Relaxed structures: La6Al2NO

In La6Al2NO, one Al atom in 8 was replaced by Fe or Zn. All runs used one cell of 40 atoms, in which the atoms and the lattice relaxed.

La6Al2NO (Fm-3m), relaxed in r2SCAN+rVV10:
{"group": "Fm-3m", "cell": {"a": 10.094}, "sites": [["Al", "8c", 0.25, 0.25, 0.25], ["La", "24e", 0, 0, 0.2519], ["N", "4b", 0, 0, 0.5], ["O", "4a", 0, 0, 0]]}

Fe substituting for Al in La6Al2NO (Fm-3m), 1 in 8, spin-polarized, relaxed in r2SCAN (doubtful: the run may have ended in a false, metastable or unconverged electronic or spin state):
{"group": "P-43m", "cell": {"a": 10.131}, "sites": [["Al", "1b", 0.5, 0.5, 0.5], ["Al", "3c", 0, 0.5, 0.5], ["Al", "3d", 0, 0, 0.5], ["Fe", "1a", 0, 0, 0], ["La", "12i", 0.0022, 0.2493, 0.2493], ["La", "12i", 0.2484, 0.2484, 0.498], ["N", "4e", 0.2502, 0.2502, 0.2502], ["O", "4e", 0.2499, 0.2499, 0.7501]]}

Fe substituting for Al in La6Al2NO (Fm-3m), 1 in 8, spin-polarized, relaxed in PBEsol:
{"group": "P-43m", "cell": {"a": 9.98}, "sites": [["Al", "1b", 0.5, 0.5, 0.5], ["Al", "3c", 0, 0.5, 0.5], ["Al", "3d", 0, 0, 0.5], ["Fe", "1a", 0, 0, 0], ["La", "12i", 0.0018, 0.2485, 0.2485], ["La", "12i", 0.2485, 0.2485, 0.4983], ["N", "4e", 0.2499, 0.2499, 0.2499], ["O", "4e", 0.2498, 0.2498, 0.7502]]}

Fe substituting for Al in La6Al2NO (Fm-3m), 1 in 8, spin-polarized, relaxed in r2SCAN+rVV10 (doubtful: the run may have ended in a false, metastable or unconverged electronic or spin state):
{"group": "P-43m", "cell": {"a": 10.089}, "sites": [["Al", "1b", 0.5, 0.5, 0.5], ["Al", "3c", 0, 0.5, 0.5], ["Al", "3d", 0, 0, 0.5], ["Fe", "1a", 0, 0, 0], ["La", "12i", 0.002, 0.2493, 0.2493], ["La", "12i", 0.2484, 0.2484, 0.4982], ["N", "4e", 0.2502, 0.2502, 0.2502], ["O", "4e", 0.2499, 0.2499, 0.7501]]}

Zn substituting for Al in La6Al2NO (Fm-3m), 1 in 8, relaxed in r2SCAN:
{"group": "P-43m", "cell": {"a": 10.129}, "sites": [["Al", "1b", 0.5, 0.5, 0.5], ["Al", "3c", 0, 0.5, 0.5], ["Al", "3d", 0, 0, 0.5], ["La", "12i", 0.0021, 0.2508, 0.2508], ["La", "12i", 0.2494, 0.2494, 0.4981], ["N", "4e", 0.2498, 0.2498, 0.2498], ["O", "4e", 0.2496, 0.2496, 0.7504], ["Zn", "1a", 0, 0, 0]]}

Zn substituting for Al in La6Al2NO (Fm-3m), 1 in 8, relaxed in PBEsol:
{"group": "P-43m", "cell": {"a": 9.984}, "sites": [["Al", "1b", 0.5, 0.5, 0.5], ["Al", "3c", 0, 0.5, 0.5], ["Al", "3d", 0, 0, 0.5], ["La", "12i", 0.0018, 0.2505, 0.2505], ["La", "12i", 0.2496, 0.2496, 0.4983], ["N", "4e", 0.2498, 0.2498, 0.2498], ["O", "4e", 0.2497, 0.2497, 0.7503], ["Zn", "1a", 0, 0, 0]]}

Zn substituting for Al in La6Al2NO (Fm-3m), 1 in 8, relaxed in r2SCAN+rVV10:
{"group": "P-43m", "cell": {"a": 10.087}, "sites": [["Al", "1b", 0.5, 0.5, 0.5], ["Al", "3c", 0, 0.5, 0.5], ["Al", "3d", 0, 0, 0.5], ["La", "12i", 0.0019, 0.2507, 0.2507], ["La", "12i", 0.2494, 0.2494, 0.4982], ["N", "4e", 0.2498, 0.2498, 0.2498], ["O", "4e", 0.2497, 0.2497, 0.7503], ["Zn", "1a", 0, 0, 0]]}

Zn substituting for Al in La6Al2NO (Fm-3m), 1 in 8, relaxed in HSE06:
{"group": "P-43m", "cell": {"a": 10.122}, "sites": [["Al", "1b", 0.5, 0.5, 0.5], ["Al", "3c", 0, 0.5, 0.5], ["Al", "3d", 0, 0, 0.5], ["La", "12i", 0.0024, 0.2516, 0.2516], ["La", "12i", 0.2489, 0.2489, 0.4978], ["N", "4e", 0.2499, 0.2499, 0.2499], ["O", "4e", 0.2496, 0.2496, 0.7504], ["Zn", "1a", 0, 0, 0]]}
